Relaxed structures: MoCo6Al

One point defect at a time was put into MoCo6Al: Co vacancy (site 2 of 2); Mo-on-Co antisite (site 2 of 2). The perfect cell has 24 atoms. Its lattice was held, and the atoms relaxed.

MoCo6Al (P-6m2), spin-polarized, relaxed in PBEsol:
{"group": "P-6m2", "cell": {"a": 5.02, "c": 4.048}, "sites": [["Al", "1d", "1/3", "2/3", 0.5], ["Co", "3j", 0.5015, 0.0031, 0], ["Co", "3k", 0.3439, 0.1719, 0.5], ["Mo", "1a", 0, 0, 0]]}

MoCo6Al (P-6m2), spin-polarized, relaxed in r2SCAN (doubtful):
{"group": "P-6m2", "cell": {"a": 5.033, "c": 4.119}, "sites": [["Al", "1d", "1/3", "2/3", 0.5], ["Co", "3j", 0.5004, 0.0008, 0], ["Co", "3k", 0.3443, 0.1722, 0.5], ["Mo", "1a", 0, 0, 0]]}

A neutral Co vacancy (site 2 of 2) in MoCo6Al (P-6m2), 24-atom cell, spin-polarized, relaxed in PBEsol:
23
Lattice="2.5098 -4.3471 -4.0478 -5.0196 0 -4.0478 2.5098 4.3471 -4.0478" pbc="T T T"
Co -1.246 -2.188 -8.117
Co 1.219 -2.174 -8.12
Mo -0.023 0.013 -8.096
Co 2.493 0.031 -8.071
Co -1.267 2.182 -8.084
Co 1.272 2.173 -8.074
Co -1.19 -3.6 -6.085
Al -2.487 -1.462 -6.072
Co 0.013 -1.517 -6.058
Al 2.494 -1.527 -6.082
Co -3.678 0.736 -6.082
Co -1.273 0.748 -6.068
Co 3.735 0.729 -6.075
Co 2.543 2.817 -6.062
Co -2.488 2.876 -6.099
Al 0.059 2.951 -6.061
Co 1.285 0.716 -6.045
Mo 2.457 -4.316 -4.114
Co 2.497 0.007 -4.059
Co 1.223 -2.171 -4.046
Co -2.528 0.027 -4.049
Mo -0.053 0.03 -3.981
Co 1.256 2.173 -4.048

A neutral Co vacancy (site 2 of 2) in MoCo6Al (P-6m2), 24-atom cell, spin-polarized, relaxed in r2SCAN (doubtful):
23
Lattice="2.5163 -4.3584 -4.1185 -5.0327 0 -4.1185 2.5163 4.3584 -4.1185" pbc="T T T"
Co -1.272 -2.193 -8.276
Co 1.195 -2.16 -8.235
Mo -0.073 0.042 -8.237
Co 2.468 0.045 -8.239
Co -1.268 2.205 -8.218
Co 1.264 2.198 -8.198
Co -1.15 -3.638 -6.196
Al -2.476 -1.476 -6.178
Co 0.059 -1.543 -6.159
Al 2.558 -1.524 -6.2
Co -3.673 0.737 -6.177
Co 1.277 0.663 -6.152
Co 3.736 0.736 -6.19
Co -1.286 0.755 -6.165
Co 2.558 2.812 -6.178
Co -2.452 2.921 -6.204
Al 0.083 2.905 -6.155
Mo 2.439 -4.325 -4.221
Co 1.23 -2.163 -4.147
Co -2.545 0.016 -4.09
Co 2.489 -0.005 -4.138
Co 1.239 2.19 -4.119
Mo -0.068 0.051 -4.016

A neutral Mo-on-Co antisite (site 2 of 2) in MoCo6Al (P-6m2), 24-atom cell, spin-polarized, relaxed in PBEsol:
24
Lattice="2.5098 -4.3471 -4.0478 -5.0196 0 -4.0478 2.5098 4.3471 -4.0478" pbc="T T T"
Co 1.239 0.73 -10.097
Co -1.219 -2.211 -8.081
Co 1.276 -2.167 -8.085
Mo -0.013 0.008 -8.096
Co 2.514 -0.021 -8.107
Co -2.497 0.056 -8.065
Co -1.297 2.134 -8.126
Mo -2.446 4.297 -8.009
Mo 1.141 -3.557 -6.072
Al -2.532 -1.436 -6.072
Co -0.012 -1.438 -6.094
Co -3.754 0.774 -6.065
Co 1.302 0.769 -6.094
Co 3.724 0.762 -6.098
Al -0.067 2.789 -6.121
Co 2.472 2.864 -6.078
Al 2.57 -1.337 -6.023
Co -1.308 0.741 -6.045
Co -2.524 2.835 -6.049
Co -1.205 -2.186 -4.062
Co -2.483 -0.004 -4.055
Mo 0.076 -0.03 -4.134
Co 1.272 -2.195 -4.04
Co 1.261 2.17 -4.048

A neutral Mo-on-Co antisite (site 2 of 2) in MoCo6Al (P-6m2), 24-atom cell, spin-polarized, relaxed in r2SCAN (doubtful):
24
Lattice="2.5163 -4.3584 -4.1185 -5.0327 0 -4.1185 2.5163 4.3584 -4.1185" pbc="T T T"
Co -1.271 2.149 -8.252
Co -1.261 -2.207 -8.229
Co -2.496 0.026 -8.222
Mo 0.012 -0.007 -8.237
Co 2.503 0.003 -8.213
Mo -2.466 4.312 -8.15
Co -1.257 -3.612 -6.16
Mo 1.225 -3.613 -6.178
Co -0.017 -1.464 -6.196
Al -2.526 -1.447 -6.178
Al 2.539 -1.347 -6.161
Co -1.311 0.74 -6.172
Co -3.719 0.774 -6.185
Co 1.295 0.77 -6.186
Co 3.737 0.766 -6.183
Al -0.08 2.833 -6.194
Co 2.502 2.834 -6.171
Co -2.535 2.852 -6.169
Mo 0.066 -0.021 -4.205
Co -1.235 -2.163 -4.127
Co 1.283 -2.171 -4.088
Co -2.511 -0.026 -4.149
Co -1.267 2.189 -4.142
Co 1.243 2.188 -4.119
